Relaxed structures: CaSiO3

In CaSiO3, one Si atom in 6 (site 2 of 2) was replaced by Cr, Zn or Au. All runs used one cell of 30 atoms, in which the atoms and the lattice relaxed.

Cr substituting for Si (site 2 of 2) in CaSiO3 (C2/c), 1 in 6, spin-polarized, relaxed in HSE06:
30
Lattice="5.987 -3.4955 -0.003 5.9563 3.4423 -0.0016 -3.8563 0.0192 9.8131" pbc="T T T"
Ca 4.91 -1.847 0.013
O 7.166 -0.755 0.836
O 4.936 3.045 1.011
O 2.77 -0.651 1.106
Cr 6.595 -0.387 2.402
O 6.361 1.398 2.436
Si 4.999 2.344 2.434
O 4.919 -1.059 2.462
Si 3.434 -0.324 2.516
O 3.69 1.322 2.477
O 7.242 -0.835 3.895
O 5.008 3.065 3.853
O 2.845 -0.621 3.968
Ca 5.087 -1.851 4.905
Ca 1.012 -1.61 4.924
Ca 3.09 1.816 4.942
O 3.124 -3.051 5.931
O 5.184 0.665 5.851
O 0.802 0.604 6.05
Si 4.607 0.334 7.303
O 3.053 0.95 7.306
Si 3.121 -2.353 7.353
O 1.781 -1.37 7.392
O 4.432 -1.319 7.367
Si 1.534 0.276 7.418
O 3.166 -3.109 8.744
O 5.239 0.777 8.685
O 0.995 0.621 8.878
Ca -0.86 1.635 9.792
Ca 3.163 1.818 9.787

Cr substituting for Si (site 2 of 2) in CaSiO3 (C2/c), 1 in 6, spin-polarized, relaxed in PBEsol:
30
Lattice="5.9502 -3.4776 -0.0061 5.9184 3.4226 -0.0048 -3.8373 0.0197 9.7685" pbc="T T T"
Ca 4.908 -1.828 0.013
O 7.115 -0.749 0.794
O 4.925 3.03 0.98
O 2.719 -0.641 1.092
O 4.883 -1.073 2.432
Cr 6.562 -0.396 2.387
O 6.346 1.393 2.446
Si 4.975 2.345 2.42
Si 3.396 -0.321 2.505
O 3.646 1.334 2.461
O 7.198 -0.889 3.875
O 4.982 3.064 3.851
O 2.836 -0.612 3.981
Ca 5.042 -1.816 4.872
Ca 0.992 -1.572 4.903
Ca 3.087 1.797 4.914
O 5.16 0.659 5.799
O 3.101 -3.042 5.872
O 0.764 0.607 6.013
Si 3.098 -2.357 7.311
O 4.422 -1.323 7.339
Si 4.589 0.34 7.268
O 3.029 0.966 7.263
O 1.746 -1.375 7.35
Si 1.505 0.281 7.386
O -2.81 0.366 8.719
O 5.213 0.793 8.66
O 0.982 0.616 8.864
Ca 3.127 1.782 9.74
Ca -0.873 1.608 9.752

Cr substituting for Si (site 2 of 2) in CaSiO3 (C2/c), 1 in 6, spin-polarized, relaxed in r2SCAN:
30
Lattice="5.9641 -3.4724 -0.0045 5.9363 3.4243 -0.0034 -3.8451 0.0172 9.8089" pbc="T T T"
Ca 4.908 -1.82 0.007
O 7.137 -0.727 0.802
O 4.907 3.041 1.01
O 2.752 -0.651 1.101
Cr 6.576 -0.38 2.394
O 6.347 1.409 2.434
Si 4.976 2.347 2.438
O 4.902 -1.065 2.457
Si 3.415 -0.327 2.512
O 3.667 1.32 2.479
O 7.227 -0.805 3.903
O 4.987 3.057 3.862
O 2.84 -0.625 3.974
Ca 5.056 -1.822 4.904
Ca 1.018 -1.632 4.918
Ca 3.077 1.786 4.941
O 5.168 0.647 5.839
O 3.098 -3.047 5.924
O 0.805 0.626 6.037
Si 4.599 0.326 7.299
O 3.049 0.951 7.31
Si 3.097 -2.353 7.351
O 1.761 -1.362 7.379
O 4.416 -1.327 7.366
Si 1.524 0.286 7.41
O 3.132 -3.1 8.748
O 5.239 0.762 8.682
O 0.987 0.624 8.875
Ca -0.852 1.645 9.785
Ca 3.143 1.786 9.784

Zn substituting for Si (site 2 of 2) in CaSiO3 (C2/c), 1 in 6, spin-polarized, relaxed in HSE06:
30
Lattice="6.0834 -3.5937 -0.0269 6.0661 3.5648 -0.0319 -3.9693 0.0034 9.6052" pbc="T T T"
Ca 4.73 -1.852 0.155
O 7.116 -1.209 0.653
O 5.191 3.201 0.906
O 2.811 -0.536 1.04
Zn 6.638 -0.43 2.339
O 3.878 1.423 2.277
O 6.579 1.466 2.308
Si 5.228 2.395 2.287
Si 3.462 -0.198 2.474
O 4.808 -1.112 2.556
O 5.162 3.13 3.712
O 2.681 -0.221 3.869
O 7.331 -1.123 3.98
Ca 5.175 -1.999 4.755
Ca 0.996 -1.483 4.801
Ca 3.348 1.969 4.806
O 3.051 -2.95 5.575
O 5.286 0.84 5.773
O 0.563 0.422 6.116
O 4.457 -1.297 7.05
O 3.005 0.915 7.013
Si 3.179 -2.385 7.066
Si 4.585 0.36 7.122
Si 1.537 0.187 7.334
O 1.837 -1.459 7.372
O -2.577 0.25 8.296
O 5.088 0.713 8.594
O 1.128 0.592 8.827
Ca -0.857 1.563 9.459
Ca 3.146 2.056 9.542

Zn substituting for Si (site 2 of 2) in CaSiO3 (C2/c), 1 in 6, spin-polarized, relaxed in PBEsol:
30
Lattice="5.882 -3.4074 -0.0264 5.9114 3.4578 -0.0103 -3.8345 0.0066 9.8241" pbc="T T T"
Ca 4.841 -1.74 0.031
Ca 2.954 1.667 -0.001
Ca 6.938 1.799 0.009
O 6.941 -0.584 0.569
O 4.885 3.032 0.975
O 2.75 -0.619 1.087
O 4.867 -1.178 2.446
Zn 6.671 -0.415 2.353
O 6.437 1.531 2.423
Si 5.007 2.35 2.427
Si 3.445 -0.345 2.514
O 3.682 1.319 2.471
O 4.931 3.069 3.863
O 2.845 -0.585 3.996
O 7.012 -0.573 4.122
Ca 4.962 -1.751 4.845
Ca 0.983 -1.657 4.864
Ca 3.059 1.818 4.918
O 3.067 -3.015 5.922
O 5.069 0.801 5.87
O 0.787 0.633 5.967
Si 3.049 -2.296 7.349
O 4.36 -1.255 7.337
Si 4.515 0.408 7.32
O 2.956 1.023 7.35
O 1.685 -1.342 7.366
Si 1.447 0.312 7.388
O 5.16 0.809 8.724
O -2.785 0.37 8.788
O 0.837 0.642 8.828

Zn substituting for Si (site 2 of 2) in CaSiO3 (C2/c), 1 in 6, spin-polarized, relaxed in r2SCAN:
30
Lattice="6.0346 -3.5298 -0.0253 6.0425 3.5438 -0.0304 -3.9432 -0.0104 9.6121" pbc="T T T"
Ca 4.726 -1.793 0.143
O 7.047 -1.099 0.61
O 5.184 3.185 0.915
O 2.764 -0.507 1.047
Zn 6.654 -0.451 2.323
O 3.842 1.443 2.294
O 6.558 1.448 2.336
Si 5.21 2.393 2.305
O 4.788 -1.086 2.533
Si 3.437 -0.182 2.472
O 5.153 3.128 3.731
O 2.682 -0.226 3.888
O 7.281 -1.092 3.961
Ca 5.132 -1.902 4.754
Ca 0.99 -1.492 4.81
Ca 3.333 1.964 4.801
O 3.016 -2.92 5.583
O 5.269 0.809 5.763
O 0.549 0.447 6.114
O 2.993 0.928 7.026
Si 3.142 -2.371 7.082
O 4.426 -1.292 7.076
Si 4.569 0.361 7.128
Si 1.518 0.207 7.337
O 1.801 -1.441 7.374
O -2.585 0.209 8.322
O 5.093 0.711 8.596
O 1.11 0.602 8.837
Ca -0.856 1.596 9.478
Ca 3.139 1.994 9.565

Au substituting for Si (site 2 of 2) in CaSiO3 (C2/c), 1 in 6, spin-polarized, relaxed in HSE06:
30
Lattice="5.772 -3.376 0.0011 5.9336 3.6558 0.0199 -3.7578 -0.0632 9.9407" pbc="T T T"
Ca 2.972 1.825 0.013
O 6.613 -0.268 0.561
O 4.902 3.11 1.037
O 2.834 -0.563 1.107
Au 6.464 -0.172 2.446
O 4.859 -1.413 2.485
Si 3.512 -0.379 2.542
O 3.949 1.239 2.519
O 6.672 1.849 2.489
Si 5.098 2.455 2.483
O 4.924 3.129 3.92
O 2.911 -0.585 4.013
O 6.743 -0.319 4.305
Ca 4.854 -1.855 4.94
Ca 0.996 -1.608 5.013
Ca 3.09 1.936 5.099
O 0.907 0.66 6.001
O 3.023 -3.021 6.085
O 5.07 1.023 6.076
O 4.309 -1.162 7.359
Si 3.039 -2.236 7.469
O 1.686 -1.285 7.48
Si 1.448 0.363 7.471
Si 4.501 0.487 7.459
O 2.946 1.091 7.534
O 0.718 0.691 8.827
O 3.087 -2.927 8.902
O 5.145 0.802 8.881
Ca 0.966 -1.844 9.923
Ca 3.246 2.053 9.946

Au substituting for Si (site 2 of 2) in CaSiO3 (C2/c), 1 in 6, spin-polarized, relaxed in PBEsol:
30
Lattice="5.7107 -3.3353 0.0033 5.8912 3.6471 0.0174 -3.7245 -0.0802 9.9055" pbc="T T T"
Ca 8.639 -1.508 0.052
O 6.531 -0.242 0.516
O 4.885 3.111 1.012
O 2.794 -0.543 1.083
Au 6.408 -0.162 2.43
O 4.805 -1.428 2.471
Si 3.467 -0.364 2.532
O 3.883 1.271 2.505
O 6.663 1.861 2.484
Si 5.072 2.465 2.474
O 4.905 3.127 3.927
O 2.878 -0.556 4.023
O 6.669 -0.302 4.313
Ca 4.811 -1.811 4.919
Ca 0.991 -1.615 4.996
Ca 3.044 1.915 5.051
O 2.983 -3.015 6.041
O 0.895 0.662 5.968
O 5.041 1.033 6.037
O 4.29 -1.164 7.32
Si 3.012 -2.239 7.441
Si 1.427 0.366 7.45
Si 4.478 0.492 7.434
O 1.645 -1.292 7.462
O 2.923 1.114 7.515
O 0.705 0.689 8.827
O 3.066 -2.919 8.888
O 5.119 0.797 8.869
Ca 0.965 -1.826 9.89
Ca 3.214 2.025 9.908

Au substituting for Si (site 2 of 2) in CaSiO3 (C2/c), 1 in 6, spin-polarized, relaxed in r2SCAN:
30
Lattice="5.7381 -3.3486 0.0049 5.9112 3.6473 0.0142 -3.741 -0.0828 9.9256" pbc="T T T"
Ca 2.943 1.821 0.031
O 6.579 -0.266 0.515
O 4.884 3.114 1.032
O 2.794 -0.531 1.1
Au 6.46 -0.188 2.427
O 4.808 -1.41 2.479
Si 3.476 -0.36 2.538
O 3.926 1.254 2.521
O 6.659 1.854 2.483
Si 5.084 2.462 2.481
O 4.921 3.132 3.923
O 2.877 -0.554 4.017
O 6.728 -0.328 4.305
Ca 4.831 -1.811 4.937
Ca 0.992 -1.618 5.008
Ca 3.062 1.908 5.064
O 0.884 0.659 6.005
O 5.062 0.982 6.045
O 2.994 -3.016 6.065
O 4.293 -1.177 7.364
Si 4.493 0.472 7.443
Si 3.016 -2.246 7.458
O 1.666 -1.288 7.478
Si 1.443 0.362 7.468
O 2.942 1.087 7.508
O 0.745 0.697 8.845
O 3.062 -2.942 8.889
O 5.135 0.8 8.863
Ca 0.961 -1.839 9.912
Ca 3.209 2.02 9.92
